Relaxed structures: CaIn6Sn

One point defect at a time was put into CaIn6Sn: Ca vacancy; In vacancy (site 1 of 2); In vacancy (site 2 of 2). The perfect cell has 32 atoms. Its lattice was held, and the atoms relaxed.

CaIn6Sn (P4/mmm), relaxed in r2SCAN:
{"group": "P4/mmm", "cell": {"a": 7.037, "c": 4.305}, "sites": [["Ca", "1a", 0, 0, 0], ["In", "2f", 0, 0.5, 0], ["In", "4k", 0.2584, 0.2584, 0.5], ["Sn", "1c", 0.5, 0.5, 0]]}

CaIn6Sn (P4/mmm), relaxed in PBEsol:
{"group": "P4/mmm", "cell": {"a": 6.949, "c": 4.273}, "sites": [["Ca", "1a", 0, 0, 0], ["In", "2f", 0, 0.5, 0], ["In", "4k", 0.2562, 0.2562, 0.5], ["Sn", "1c", 0.5, 0.5, 0]]}

A neutral Ca vacancy in CaIn6Sn (P4/mmm), 32-atom cell, relaxed in r2SCAN:
{"group": "I4/mmm", "cell": {"a": 9.952, "c": 17.218}, "sites": [["Ca", "2b", 0, 0, 0.5], ["Ca", "4e", 0, 0, 0.2543], ["In", "8f", 0.25, 0.25, 0.25], ["In", "8h", 0.2473, 0.2473, 0.5], ["In", "16n", 0, 0.2397, 0.1165], ["In", "16n", 0, 0.2653, 0.3739], ["Sn", "4c", 0, 0.5, 0], ["Sn", "4d", 0, 0.5, 0.25]]}

A neutral Ca vacancy in CaIn6Sn (P4/mmm), 32-atom cell, relaxed in PBEsol:
{"group": "I4/mmm", "cell": {"a": 9.828, "c": 17.092}, "sites": [["Ca", "2b", 0, 0, 0.5], ["Ca", "4e", 0, 0, 0.2537], ["In", "8f", 0.25, 0.25, 0.25], ["In", "8h", 0.2477, 0.2477, 0.5], ["In", "16n", 0, 0.2403, 0.1175], ["In", "16n", 0, 0.2624, 0.3741], ["Sn", "4c", 0, 0.5, 0], ["Sn", "4d", 0, 0.5, 0.25]]}

A neutral In vacancy (site 1 of 2) in CaIn6Sn (P4/mmm), 32-atom cell, relaxed in r2SCAN:
{"group": "Fmmm", "cell": {"a": 14.075, "b": 14.075, "c": 17.218}, "sites": [["Ca", "8d", 0.25, 0, 0.25], ["Ca", "8g", 0.2489, 0, 0], ["In", "4b", 0, 0, 0.5], ["In", "8e", 0.25, 0.25, 0], ["In", "8f", 0.25, 0.25, 0.25], ["In", "8i", 0, 0, 0.2543], ["In", "32p", 0.1178, 0.1323, 0.379], ["In", "32p", 0.1209, 0.1274, 0.1285], ["Sn", "8c", 0, 0.25, 0.25], ["Sn", "8h", 0, 0.2238, 0]]}

A neutral In vacancy (site 1 of 2) in CaIn6Sn (P4/mmm), 32-atom cell, relaxed in PBEsol:
{"group": "Fmmm", "cell": {"a": 13.899, "b": 13.899, "c": 17.092}, "sites": [["Ca", "8d", 0.25, 0, 0.25], ["Ca", "8g", 0.2493, 0, 0], ["In", "4b", 0, 0, 0.5], ["In", "8e", 0.25, 0.25, 0], ["In", "8f", 0.25, 0.25, 0.25], ["In", "8i", 0, 0, 0.2541], ["In", "32p", 0.12, 0.1307, 0.3777], ["In", "32p", 0.1205, 0.1262, 0.1267], ["Sn", "8c", 0, 0.25, 0.25], ["Sn", "8h", 0, 0.2327, 0]]}

A neutral In vacancy (site 2 of 2) in CaIn6Sn (P4/mmm), 32-atom cell, relaxed in r2SCAN:
{"group": "Imm2", "cell": {"a": 9.952, "b": 17.218, "c": 9.952}, "sites": [["Ca", "4d", 0, 0.124, 0.0077], ["Ca", "4d", 0, 0.3759, 0.0002], ["In", "2a", 0, 0, 0.7427], ["In", "2b", 0, 0.5, 0.261], ["In", "2b", 0, 0.5, 0.7425], ["In", "4c", 0.2342, 0, 0.5005], ["In", "4c", 0.2433, 0.5, 0.5061], ["In", "4d", 0, 0.2463, 0.7354], ["In", "4d", 0, 0.2543, 0.2567], ["In", "8e", 0.2396, 0.2504, 0.5033], ["In", "8e", 0.2469, 0.1238, 0.7522], ["In", "8e", 0.2489, 0.376, 0.7515], ["Sn", "4d", 0, 0.1231, 0.4766], ["Sn", "4d", 0, 0.3781, 0.5002]]}

A neutral In vacancy (site 2 of 2) in CaIn6Sn (P4/mmm), 32-atom cell, relaxed in PBEsol:
{"group": "Imm2", "cell": {"a": 9.828, "b": 17.092, "c": 9.828}, "sites": [["Ca", "4d", 0, 0.123, 0.0076], ["Ca", "4d", 0, 0.3755, 0.9998], ["In", "2a", 0, 0, 0.7447], ["In", "2b", 0, 0.5, 0.2588], ["In", "2b", 0, 0.5, 0.7447], ["In", "4c", 0.2387, 0, 0.4992], ["In", "4c", 0.2438, 0.5, 0.5037], ["In", "4d", 0, 0.2469, 0.74], ["In", "4d", 0, 0.2534, 0.256], ["In", "8e", 0.2422, 0.2504, 0.5011], ["In", "8e", 0.2476, 0.1238, 0.7506], ["In", "8e", 0.2491, 0.1236, 0.2508], ["Sn", "4d", 0, 0.1223, 0.4832], ["Sn", "4d", 0, 0.3771, 0.502]]}
